Relaxed structures from a DFT study of C on O's site in In2O3 (Ia-3)

They can include metastable forms and reference structures, such as a clean host or a free molecule. Learned potentials proposed many of the starting structures, and made any amorphous part.

A periodic cell (CIn32O47, charge +3, net moment 1 μB), relaxed in DD-RSH-CAM:
80
Lattice="0 0 -10.1568 0 10.1568 0 10.1568 0 0" pbc="T T T"
In 2.576 2.921 -10.155
In 5.071 0.015 -10.107
In 7.555 2.309 -10.061
In 0.013 5.107 -10.082
In 5.084 5.126 -10.136
In 7.627 7.286 -10.139
In 2.591 7.941 -10.112
In 0.129 10.148 -10.051
O 3.635 1.356 -9.214
O 6.479 3.803 -9.151
O 1.435 6.447 -9.155
O 8.78 8.837 -9.194
O 9.181 1.426 -8.949
O 0.981 3.654 -8.811
O 6.072 6.528 -8.817
O 4.11 8.757 -8.807
O 6.417 1.018 -8.731
O 3.74 4.123 -8.742
O 8.816 6.065 -8.72
O 1.37 9.194 -8.662
In 5.082 2.594 -7.972
In 0.005 7.588 -7.954
In 7.925 10.149 -7.659
In 2.93 0.01 -7.624
In 2.224 5.107 -7.62
In 7.286 5.087 -7.607
In 0 2.583 -7.291
In 5.063 7.602 -7.302
O 4.173 1.413 -6.483
O 8.825 4.103 -6.47
O 3.753 6.064 -6.495
O 6.416 9.164 -6.522
O 1.42 1.049 -6.437
O 6.072 3.651 -6.414
O 0.987 6.52 -6.406
O 9.135 8.689 -6.403
O 8.797 1.31 -6.101
O 1.45 3.759 -6.062
O 6.495 6.387 -6.084
O 3.65 8.827 -6.047
In 2.744 2.336 -5.25
In 0.126 10.039 -5.34
In 7.556 7.88 -5.169
In 7.627 2.863 -5.103
In 0.025 5.113 -5.104
In 5.123 5.096 -5.088
In 2.579 7.266 -5.09
In 5.056 10.141 -5.13
O 6.387 1.346 -4.111
O 3.744 3.777 -4.112
O 8.79 6.571 -4.057
O 1.364 8.833 -4.094
O 6.096 8.699 -3.78
O 3.534 1.039 -3.725
O 9.302 3.677 -3.737
O 6.516 4.103 -3.678
O 1.411 6.03 -3.673
O 4.143 6.514 -3.736
O 8.879 9.523 -3.477
C 9.523 0.358 -2.998
In 5.097 2.616 -2.879
In 0.153 7.471 -2.794
In 2.956 5.11 -2.532
In 7.968 5.114 -2.537
In 2.252 10.083 -2.507
In 6.931 10.148 -2.522
In 5.095 7.58 -2.182
In 0.098 2.805 -2.131
O 8.948 0.88 -1.989
O 6.455 6.07 -1.407
O 3.785 9.195 -1.421
O 6.118 1.486 -1.303
O 4.137 3.687 -1.346
O 1.414 4.222 -1.345
O 9.214 6.455 -1.319
O 1.002 8.748 -1.305
O 1.358 1.403 -1.146
O 8.744 3.682 -0.961
O 3.687 6.444 -0.964
O 6.47 8.827 -0.946

A periodic cell (CIn32O47, charge +2, net moment 2 μB), relaxed in DD-RSH-CAM:
80
Lattice="0 0 -10.1568 0 10.1568 0 10.1568 0 0" pbc="T T T"
In 7.578 2.171 -10.154
In 2.593 2.895 -10.143
In 0.016 5.128 -10.138
In 5.074 5.085 -10.143
In 7.599 7.287 -10.115
In 2.564 7.937 -10.114
In 5.09 10.14 -10.138
In 10.152 10.089 -10.12
O 3.667 1.345 -9.186
O 6.509 3.727 -9.201
O 1.422 6.429 -9.161
O 8.734 8.796 -9.152
O 9.193 1.423 -8.852
O 0.966 3.652 -8.855
O 6.058 6.487 -8.791
O 4.102 8.743 -8.788
O 6.415 0.967 -8.747
O 3.748 4.109 -8.749
O 8.821 6.045 -8.73
O 1.346 9.177 -8.722
In 5.078 2.535 -7.987
In 0.001 7.624 -7.952
In 2.878 0.002 -7.615
In 2.237 5.109 -7.648
In 7.281 5.079 -7.624
In 7.925 10.13 -7.639
In 0.001 2.539 -7.315
In 5.08 7.618 -7.265
O 1.339 0.99 -6.475
O 6.026 3.673 -6.46
O 8.809 4.094 -6.456
O 3.752 6.072 -6.49
O 6.407 9.164 -6.486
O 4.115 1.42 -6.436
O 1.012 6.56 -6.428
O 9.161 8.707 -6.41
O 8.676 1.315 -6.141
O 1.457 3.793 -6.139
O 6.518 6.412 -6.034
O 3.643 8.825 -6.033
In 2.601 2.276 -5.174
In 7.513 2.799 -5.215
In 0.055 5.151 -5.192
In 5.109 5.102 -5.083
In 2.563 7.3 -5.065
In 7.599 7.94 -5.067
In 5.045 10.136 -5.077
In 10.098 10.126 -5.141
O 6.421 1.328 -4.122
O 9.656 3.108 -4.066
O 3.752 3.746 -4.123
O 8.775 6.293 -4.081
O 1.389 8.922 -4.069
C 0.368 2.135 -4
O 3.566 1.011 -3.678
O 6.612 4.052 -3.698
O 1.362 6.075 -3.683
O 4.121 6.492 -3.723
O 6.034 8.739 -3.721
O 8.789 9.126 -3.663
In 5.081 2.531 -2.885
In 0.005 7.609 -2.87
In 2.901 5.086 -2.54
In 7.889 5.175 -2.477
In 2.271 10.052 -2.466
In 7.26 10.13 -2.532
In 5.078 7.614 -2.179
In 0.031 2.501 -1.825
O 8.802 0.928 -1.356
O 6.046 1.396 -1.367
O 4.12 3.668 -1.367
O 1.362 4.124 -1.368
O 6.388 6.074 -1.389
O 3.774 9.149 -1.381
O 9.164 6.517 -1.326
O 0.995 8.698 -1.32
O 8.711 3.755 -1.075
O 1.491 1.273 -0.991
O 3.655 6.413 -0.962
O 6.504 8.807 -0.955

A periodic cell (CIn32O47, charge +1, net moment 1 μB), relaxed in DD-RSH-CAM:
80
Lattice="0 0 -10.1568 0 10.1568 0 10.1568 0 0" pbc="T T T"
In 2.581 2.892 -10.144
In 0.015 5.118 -10.14
In 5.075 5.08 -10.132
In 7.603 7.29 -10.106
In 2.56 7.94 -10.102
In 5.085 10.147 -10.124
In 10.154 10.109 -10.133
O 3.663 1.351 -9.175
O 6.518 3.732 -9.195
O 1.416 6.432 -9.153
O 8.737 8.803 -9.143
O 9.195 1.428 -8.879
O 0.965 3.655 -8.867
O 6.053 6.492 -8.783
O 4.1 8.75 -8.776
O 6.408 0.975 -8.742
O 3.749 4.109 -8.74
O 8.819 6.053 -8.729
O 1.345 9.178 -8.729
In 5.072 2.533 -7.954
In 0 7.641 -7.923
In 2.864 0.021 -7.593
In 2.233 5.116 -7.644
In 7.282 5.081 -7.614
In 7.919 10.133 -7.637
In 0.001 2.536 -7.321
In 5.075 7.628 -7.252
O 1.321 0.998 -6.534
O 8.814 4.115 -6.472
O 3.752 6.077 -6.482
O 6.4 9.167 -6.478
O 4.091 1.441 -6.396
O 6.038 3.677 -6.443
O 1.004 6.559 -6.411
O 9.161 8.741 -6.379
O 8.626 1.349 -6.213
O 1.458 3.812 -6.171
O 6.515 6.418 -6.028
O 3.641 8.829 -6.03
In 7.566 2.812 -5.182
In 0.067 5.099 -5.162
In 10.053 0.053 -5.057
In 2.512 2.283 -5.077
In 5.109 5.096 -5.078
In 2.553 7.306 -5.057
In 7.603 7.937 -5.059
In 5.04 10.154 -5.068
O 6.455 1.326 -4.109
C 0.436 2.02 -4.077
O 9.643 3.072 -4.118
O 3.765 3.753 -4.103
O 8.774 6.271 -4.078
O 1.409 8.886 -4.047
O 6.6 4.06 -3.68
O 1.361 6.054 -3.67
O 4.119 6.495 -3.715
O 6.018 8.74 -3.714
O 3.63 0.982 -3.635
O 8.76 9.063 -3.621
In 5.09 2.525 -2.88
In 0.013 7.598 -2.867
In 2.906 5.073 -2.537
In 7.892 5.174 -2.47
In 2.272 10.05 -2.468
In 7.264 10.129 -2.525
In 5.074 7.617 -2.171
In 0.045 2.509 -1.942
O 8.812 0.939 -1.38
O 6.052 1.397 -1.351
O 1.363 4.123 -1.376
O 6.392 6.075 -1.377
O 3.768 9.146 -1.361
O 4.128 3.662 -1.349
O 9.167 6.514 -1.316
O 0.993 8.698 -1.31
O 8.728 3.749 -1.092
O 1.483 1.285 -1.008
O 3.656 6.41 -0.953
O 6.501 8.807 -0.944
In 7.595 2.179 -0.002

A periodic cell (CIn32O47), relaxed in DD-RSH-CAM:
80
Lattice="0 0 -10.1568 0 10.1568 0 10.1568 0 0" pbc="T T T"
In 0.022 5.099 -10.153
In 2.581 2.887 -10.134
In 5.083 5.069 -10.144
In 7.612 7.28 -10.122
In 2.558 7.932 -10.107
In 0.001 10.1 -10.108
In 5.086 10.146 -10.125
O 3.686 1.353 -9.161
O 6.517 3.723 -9.203
O 1.419 6.424 -9.156
O 8.731 8.791 -9.134
O 9.19 1.421 -8.864
O 0.968 3.654 -8.873
O 8.82 6.056 -8.753
O 6.051 6.491 -8.791
O 4.103 8.747 -8.776
O 6.409 0.969 -8.738
O 3.759 4.11 -8.739
O 1.349 9.146 -8.728
In 5.074 2.528 -7.934
In 10.152 7.635 -7.912
In 2.234 5.119 -7.651
In 2.863 0.022 -7.597
In 7.276 5.083 -7.631
In 7.925 10.136 -7.629
In 10.155 2.545 -7.327
In 5.078 7.63 -7.247
O 1.305 0.986 -6.608
O 8.81 4.135 -6.555
O 3.751 6.082 -6.483
O 6.397 9.173 -6.474
O 4.075 1.446 -6.378
O 6.044 3.681 -6.439
O 0.997 6.559 -6.404
O 9.168 8.761 -6.369
O 8.612 1.36 -6.218
O 1.467 3.823 -6.206
O 6.514 6.425 -6.032
O 3.641 8.829 -6.027
In 7.614 2.841 -5.166
In 0.057 5.064 -5.161
In 5.033 0.012 -5.061
In 2.428 2.278 -5.052
In 5.104 5.092 -5.079
In 2.542 7.311 -5.054
In 7.613 7.947 -5.06
In 10.063 0.135 -5.038
O 9.578 3.209 -4.194
O 6.463 1.335 -4.108
O 3.753 3.753 -4.106
O 8.768 6.288 -4.089
C 0.439 2.059 -4.003
O 1.414 8.9 -4.041
O 6.582 4.071 -3.681
O 1.363 6.062 -3.67
O 4.119 6.496 -3.717
O 6.017 8.744 -3.714
O 3.635 0.976 -3.612
O 8.761 9.076 -3.62
In 5.084 2.523 -2.892
In 0.012 7.606 -2.882
In 2.897 5.061 -2.54
In 7.925 5.14 -2.487
In 7.267 10.133 -2.522
In 2.257 10.068 -2.446
In 5.079 7.609 -2.174
In 0.071 2.446 -1.976
O 6.04 1.393 -1.353
O 4.137 3.655 -1.35
O 1.388 4.127 -1.354
O 6.411 6.058 -1.389
O 3.764 9.14 -1.358
O 8.781 0.89 -1.323
O 9.176 6.5 -1.332
O 0.988 8.685 -1.31
O 8.753 3.716 -1.098
O 3.667 6.407 -0.955
O 1.508 1.247 -0.909
O 6.494 8.794 -0.944
In 7.605 2.167 -0.001

A periodic cell (CIn32O47, charge -1, net moment 1 μB), relaxed in DD-RSH-CAM:
80
Lattice="0 0 -10.1568 0 10.1568 0 10.1568 0 0" pbc="T T T"
O 3.689 1.349 -9.188
O 6.496 3.725 -9.199
O 1.415 6.415 -9.193
O 8.731 8.799 -9.18
O 9.171 1.411 -8.835
O 0.965 3.667 -8.838
O 3.735 4.104 -8.752
O 8.808 6.052 -8.756
O 6.048 6.488 -8.822
O 4.108 8.736 -8.821
O 1.349 9.144 -8.764
O 6.416 0.965 -8.747
In 5.079 2.532 -7.965
In 0.001 7.621 -7.965
In 2.878 0.001 -7.644
In 7.959 0.005 -7.627
In 2.192 5.083 -7.639
In 7.274 5.074 -7.634
In 0 2.534 -7.311
In 5.078 7.62 -7.282
O 1.322 0.973 -6.659
O 8.813 4.11 -6.531
O 3.736 6.054 -6.512
O 6.423 9.177 -6.501
O 4.108 1.418 -6.419
O 6.053 3.667 -6.444
O 0.974 6.51 -6.437
O 9.184 8.749 -6.427
O 8.692 1.364 -6.114
O 1.418 3.772 -6.118
O 6.497 6.423 -6.066
O 3.664 8.809 -6.07
In 10.148 0.011 -5.092
In 2.533 2.217 -5.104
In 7.622 2.885 -5.096
In 0.002 5.068 -5.103
In 5.083 5.078 -5.09
In 2.545 7.262 -5.088
In 7.617 7.961 -5.082
In 5.074 10.151 -5.077
O 6.516 1.338 -4.115
O 3.703 3.74 -4.126
O 8.744 6.423 -4.131
O 1.444 8.756 -4.09
C 0.925 1.517 -3.812
O 9.134 3.712 -3.77
O 6.416 4.104 -3.672
O 1.348 6.015 -3.677
O 4.108 6.488 -3.742
O 6.038 8.727 -3.739
O 8.777 9.129 -3.655
O 3.795 0.926 -3.617
In 5.083 2.526 -2.9
In 0.004 7.605 -2.905
In 2.884 5.049 -2.558
In 7.96 5.081 -2.566
In 2.206 10.138 -2.529
In 7.279 10.144 -2.545
In 10.148 2.547 -2.184
In 5.072 7.608 -2.204
O 8.78 0.939 -1.376
O 6.048 1.406 -1.354
O 4.111 3.65 -1.357
O 1.362 4.124 -1.387
O 6.426 6.043 -1.424
O 9.177 6.486 -1.361
O 3.73 9.158 -1.406
O 0.963 8.711 -1.348
O 8.74 3.724 -0.991
O 3.665 6.41 -0.984
O 6.484 8.796 -0.977
O 1.453 1.299 -0.905
In 7.616 2.178 -0.01
In 2.537 2.876 0
In 0 5.077 -0.013
In 5.078 5.067 -0.015
In 7.617 7.268 -0.013
In 2.534 7.946 -0.013
In 0.002 10.144 0
In 5.077 10.152 -0.012

A periodic cell (CIn32O47, charge -2), relaxed in DD-RSH-CAM:
80
Lattice="0 0 -10.1568 0 10.1568 0 10.1568 0 0" pbc="T T T"
In 2.526 2.889 -10.135
In 0.003 10.151 -10.142
O 3.703 1.359 -9.176
O 6.498 3.733 -9.194
O 1.413 6.421 -9.191
O 8.725 8.802 -9.172
O 9.161 1.421 -8.818
O 0.953 3.691 -8.816
O 8.804 6.06 -8.754
O 6.047 6.495 -8.818
O 4.108 8.741 -8.826
O 6.416 0.969 -8.741
O 3.737 4.115 -8.743
O 1.35 9.137 -8.743
In 5.081 2.535 -7.954
In 0 7.628 -7.951
In 2.88 0.01 -7.634
In 7.965 0.016 -7.617
In 2.183 5.083 -7.632
In 7.276 5.08 -7.628
In 0.009 2.532 -7.295
In 5.077 7.63 -7.28
O 1.321 0.972 -6.667
O 8.817 4.12 -6.531
O 3.738 6.056 -6.513
O 6.428 9.181 -6.501
O 4.107 1.429 -6.415
O 6.059 3.676 -6.439
O 0.967 6.495 -6.441
O 9.184 8.763 -6.418
O 8.684 1.376 -6.123
O 1.428 3.77 -6.111
O 6.496 6.43 -6.065
O 3.677 8.81 -6.074
In 5.097 0.011 -5.079
In 7.64 2.894 -5.087
In 0.009 5.058 -5.091
In 5.081 5.08 -5.085
In 2.542 7.252 -5.093
In 7.63 7.969 -5.077
In 10.156 0.05 -5.043
In 2.503 2.194 -5.041
O 6.572 1.344 -4.109
O 3.705 3.75 -4.12
O 8.747 6.432 -4.133
O 1.407 8.677 -4.138
O 9.109 3.75 -3.761
C 0.992 1.423 -3.719
O 6.408 4.117 -3.666
O 1.351 5.98 -3.67
O 4.109 6.492 -3.739
O 6.047 8.723 -3.737
O 3.907 0.931 -3.621
O 8.768 9.124 -3.638
In 5.099 2.529 -2.902
In 0.015 7.606 -2.908
In 2.887 5.043 -2.552
In 7.958 5.091 -2.561
In 2.174 0.038 -2.55
In 7.285 10.15 -2.539
In 0.01 2.529 -2.219
In 5.057 7.629 -2.206
O 8.766 0.929 -1.355
O 1.369 4.142 -1.372
O 6.422 6.053 -1.421
O 9.168 6.49 -1.358
O 3.709 9.18 -1.413
O 6.052 1.418 -1.344
O 4.118 3.655 -1.346
O 0.952 8.696 -1.327
O 8.747 3.721 -0.992
O 3.667 6.422 -0.98
O 6.471 8.802 -0.97
O 1.416 1.335 -0.768
In 5.066 0.011 -0.017
In 7.625 2.182 -0.005
In 5.076 5.074 -0.012
In 10.155 5.078 -0.014
In 7.615 7.278 -0.012
In 2.52 7.961 -0.019

A periodic cell (CIn32O47, charge +3, net moment 1 μB), relaxed in DD-RSH-CAM:
80
Lattice="0 0 -10.1568 0 10.1568 0 10.1568 0 0" pbc="T T T"
In 0.007 10.103 -10.151
In 2.617 2.884 -10.147
In 10.146 5.124 -10.133
In 7.609 7.291 -10.149
In 2.585 7.969 -10.148
O 3.686 1.349 -9.193
O 6.525 3.727 -9.23
O 1.405 6.482 -9.227
O 8.749 8.799 -9.176
O 9.208 1.418 -8.889
O 6.443 0.963 -8.776
O 3.785 4.12 -8.79
O 6.067 6.49 -8.821
O 4.114 8.746 -8.804
O 8.829 6.057 -8.744
O 1.35 9.195 -8.717
O 1.065 3.707 -8.587
In 5.127 2.533 -8.024
In 10.154 7.623 -7.966
In 2.327 5.26 -7.808
In 7.279 5.081 -7.655
In 7.928 10.105 -7.672
In 2.893 10.152 -7.634
In 10.069 2.49 -7.326
In 5.099 7.615 -7.292
O 4.186 1.377 -6.476
O 6.034 3.679 -6.481
O 8.84 4.095 -6.525
O 3.743 6.066 -6.511
O 1.023 6.395 -6.462
O 6.425 9.152 -6.51
O 1.382 1.077 -6.443
O 9.2 8.698 -6.415
O 8.661 1.301 -6.163
O 6.516 6.413 -6.063
O 3.64 8.81 -6.046
In 2.768 2.167 -5.172
In 7.484 2.808 -5.208
In 10.08 0.013 -5.14
In 5.12 5.112 -5.084
In 10.05 5.228 -5.146
In 2.549 7.295 -5.063
In 7.595 7.954 -5.081
In 5.085 10.093 -5.09
O 0.951 3.288 -5.004
O 3.721 3.743 -4.186
O 6.411 1.327 -4.135
C 0.16 2.619 -4.133
O 8.7 6.381 -4.065
O 1.382 8.967 -4.095
O 9.177 3.355 -3.935
O 3.597 0.986 -3.668
O 6.51 4.092 -3.69
O 1.318 6.118 -3.677
O 4.093 6.488 -3.74
O 6.047 8.728 -3.736
O 8.801 9.182 -3.685
In 5.103 2.56 -2.888
In 10.138 7.65 -2.859
In 2.868 5.099 -2.542
In 7.9 5.125 -2.49
In 2.285 10.04 -2.468
In 7.27 10.15 -2.544
In 5.092 7.602 -2.199
In 0.056 2.511 -1.929
O 8.837 0.945 -1.401
O 6.061 1.409 -1.38
O 4.106 3.678 -1.405
O 6.407 6.069 -1.414
O 3.793 9.151 -1.396
O 1.374 4.127 -1.269
O 9.166 6.508 -1.345
O 1.005 8.715 -1.33
O 1.505 1.291 -1.026
O 8.755 3.753 -1.031
O 3.661 6.418 -0.978
O 6.517 8.812 -0.985
In 7.606 2.177 -0.033
In 5.103 5.085 -0.034
In 5.116 10.14 0

A periodic cell (CIn32O47, charge +4), relaxed in HSE06:
80
Lattice="0 0 -10.1568 0 10.1568 0 10.1568 0 0" pbc="T T T"
In 0.015 10.106 -10.15
In 10.139 5.125 -10.135
In 7.599 7.299 -10.142
O 1.411 6.481 -9.258
O 3.68 1.342 -9.214
O 6.52 3.74 -9.224
O 8.749 8.809 -9.189
O 9.201 1.431 -8.87
O 6.444 0.962 -8.755
O 3.779 4.109 -8.804
O 6.056 6.497 -8.834
O 4.125 8.737 -8.82
O 8.829 6.04 -8.722
O 1.351 9.213 -8.706
O 1.05 3.72 -8.607
In 5.115 2.531 -8.036
In 0.008 7.623 -8.01
In 2.343 5.263 -7.827
In 7.263 5.089 -7.657
In 7.944 10.112 -7.667
In 2.919 10.156 -7.655
In 10.08 2.509 -7.329
In 5.108 7.621 -7.301
O 4.221 1.358 -6.488
O 6.027 3.67 -6.482
O 3.759 6.056 -6.523
O 1.052 6.428 -6.5
O 6.444 9.162 -6.515
O 1.407 1.147 -6.448
O 8.84 4.094 -6.446
O 9.205 8.656 -6.441
O 8.75 1.303 -6.075
O 6.529 6.406 -6.063
O 3.647 8.815 -6.06
In 2.798 2.132 -5.173
In 7.476 2.793 -5.229
In 10.034 5.343 -5.203
In 10.155 10.059 -5.203
In 5.121 5.107 -5.095
In 2.581 7.292 -5.075
In 7.591 7.962 -5.083
In 5.102 10.084 -5.086
C 0.391 2.997 -4.463
O 3.651 3.749 -4.229
O 6.461 1.32 -4.135
O 8.682 6.406 -4.057
O 1.436 8.95 -4.111
O 0.878 1.945 -3.876
O 9.538 3.49 -3.819
O 3.689 0.963 -3.663
O 6.57 4.058 -3.709
O 1.305 6.097 -3.716
O 4.105 6.473 -3.747
O 6.062 8.715 -3.74
O 8.844 9.204 -3.699
In 5.112 2.536 -2.886
In 10.146 7.661 -2.848
In 2.853 5.098 -2.552
In 7.884 5.167 -2.478
In 2.306 10.069 -2.478
In 7.284 10.139 -2.549
In 5.085 7.607 -2.207
In 10.144 2.516 -1.86
O 8.827 0.939 -1.399
O 6.064 1.411 -1.373
O 4.1 3.673 -1.434
O 6.383 6.077 -1.422
O 3.804 9.157 -1.409
O 1.34 4.111 -1.312
O 9.168 6.526 -1.335
O 1.014 8.731 -1.341
O 1.489 1.303 -1.031
O 8.694 3.78 -1.018
O 3.639 6.408 -0.991
O 6.531 8.817 -0.991
In 7.578 2.181 -0.02
In 2.611 2.876 -0.013
In 5.093 5.084 -0.045
In 2.594 7.976 -0.006
In 5.125 10.137 -0.005
